Relaxed structures: PdS2

Sheets with different numbers of (001) layers were taken from layered PdS2, stacked as in the bulk. Each sheet stands free in vacuum, and its atoms and in-plane lattice relaxed.

PdS2 (Pbca), relaxed in rev-vdW-DF2 (Quantum ESPRESSO):
{"group": "Pbca", "cell": {"a": 5.524, "b": 5.601, "c": 7.404}, "sites": [["Pd", "4a", 0, 0, 0], ["S", "8c", 0.105, 0.1103, 0.4151]]}

A sheet of PdS2 (Pbca), 1 layer, relaxed in rev-vdW-DF2 (Quantum ESPRESSO):
6
Lattice="5.5532 0 0 0 5.4362 0 0 0 14.2528" pbc="T T F"
S 2.162 0.559 6.467
S 4.939 2.159 6.467
Pd 0 0 7.126
Pd 2.777 2.718 7.126
S 0.614 3.277 7.785
S 3.391 4.877 7.785

A sheet of PdS2 (Pbca), 2 layers, relaxed in rev-vdW-DF2 (Quantum ESPRESSO):
12
Lattice="5.5725 0 0 0 5.4761 0 0 0 17.931" pbc="T T F"
S 2.168 0.571 6.447
S 4.954 2.167 6.447
Pd 0.005 0.015 7.137
Pd 2.792 2.723 7.137
S 0.613 3.307 7.737
S 3.4 4.908 7.737
S 0.613 0.568 10.194
S 3.4 2.17 10.194
Pd 0.005 2.753 10.794
Pd 2.792 5.461 10.794
S 2.168 3.309 11.484
S 4.954 4.905 11.484

A sheet of PdS2 (Pbca), 3 layers, relaxed in rev-vdW-DF2 (Quantum ESPRESSO):
18
Lattice="5.5782 0 0 0 5.4857 0 0 0 21.6091" pbc="T T F"
S 2.175 0.574 6.4
S 4.964 2.169 6.4
Pd 0.01 0.013 7.083
Pd 2.799 2.729 7.083
S 0.621 3.314 7.684
S 3.41 4.915 7.684
S 0.615 0.572 10.163
S 3.404 2.171 10.163
Pd 2.789 0 10.805
Pd 0 2.743 10.805
S 2.174 3.315 11.446
S 4.963 4.914 11.446
S 2.168 0.571 13.925
S 4.957 2.172 13.925
Pd 2.779 2.756 14.526
Pd 5.568 5.472 14.526
S 0.614 3.317 15.209
S 3.403 4.912 15.209
